Relaxed structures: Pb3SeTe2

In Pb3SeTe2, every Pb atom was replaced by Sr or Sn. Each began in the structure of Pb3SeTe2, and the atoms and the lattice relaxed within its symmetry.

Pb3SeTe2 (P-3m1), relaxed in WC (SIESTA):
{"group": "P-3m1", "cell": {"a": 4.501, "c": 11.03}, "sites": [["Pb", "1b", 0, 0, 0.5], ["Pb", "2d", "1/3", "2/3", 0.847], ["Se", "1a", 0, 0, 0], ["Te", "2d", "1/3", "2/3", 0.3267]]}

Sr3SeTe2 (P-3m1), relaxed in LDA (GPAW):
{"group": "P-3m1", "cell": {"a": 4.519, "c": 11.105}, "sites": [["Se", "1a", 0, 0, 0], ["Sr", "1b", 0, 0, 0.5], ["Sr", "2d", "1/3", "2/3", 0.8468], ["Te", "2d", "1/3", "2/3", 0.3268]]}

Sr3SeTe2 (P-3m1), relaxed in WC (SIESTA):
{"group": "P-3m1", "cell": {"a": 4.582, "c": 11.257}, "sites": [["Se", "1a", 0, 0, 0], ["Sr", "1b", 0, 0, 0.5], ["Sr", "2d", "1/3", "2/3", 0.8465], ["Te", "2d", "1/3", "2/3", 0.3269]]}

Sn3SeTe2 (P-3m1), relaxed in LDA (GPAW):
{"group": "P-3m1", "cell": {"a": 4.315, "c": 10.567}, "sites": [["Se", "1a", 0, 0, 0], ["Sn", "1b", 0, 0, 0.5], ["Sn", "2d", "1/3", "2/3", 0.8484], ["Te", "2d", "1/3", "2/3", 0.3255]]}

Sn3SeTe2 (P-3m1), relaxed in WC (SIESTA):
{"group": "P-3m1", "cell": {"a": 4.4, "c": 10.771}, "sites": [["Se", "1a", 0, 0, 0], ["Sn", "1b", 0, 0, 0.5], ["Sn", "2d", "1/3", "2/3", 0.8473], ["Te", "2d", "1/3", "2/3", 0.326]]}

Sn3SeTe2 (P-3m1), held on the lattice of Pb3SeTe2, relaxed in r2SCAN (VASP):
{"group": "P-3m1", "cell": {"a": 4.537, "c": 11.113}, "sites": [["Se", "1a", 0, 0, 0], ["Sn", "1b", 0, 0, 0.5], ["Sn", "2d", "1/3", "2/3", 0.8473], ["Te", "2d", "1/3", "2/3", 0.3264]]}

Sn3SeTe2 (P-3m1), held on the lattice of Pb3SeTe2, relaxed in LDA (GPAW):
{"group": "P-3m1", "cell": {"a": 4.421, "c": 10.837}, "sites": [["Se", "1a", 0, 0, 0], ["Sn", "1b", 0, 0, 0.5], ["Sn", "2d", "1/3", "2/3", 0.8479], ["Te", "2d", "1/3", "2/3", 0.3259]]}

Sn3SeTe2 (P-3m1), held on the lattice of Pb3SeTe2, relaxed in WC (SIESTA):
{"group": "P-3m1", "cell": {"a": 4.501, "c": 11.03}, "sites": [["Se", "1a", 0, 0, 0], ["Sn", "1b", 0, 0, 0.5], ["Sn", "2d", "1/3", "2/3", 0.8469], ["Te", "2d", "1/3", "2/3", 0.3265]]}
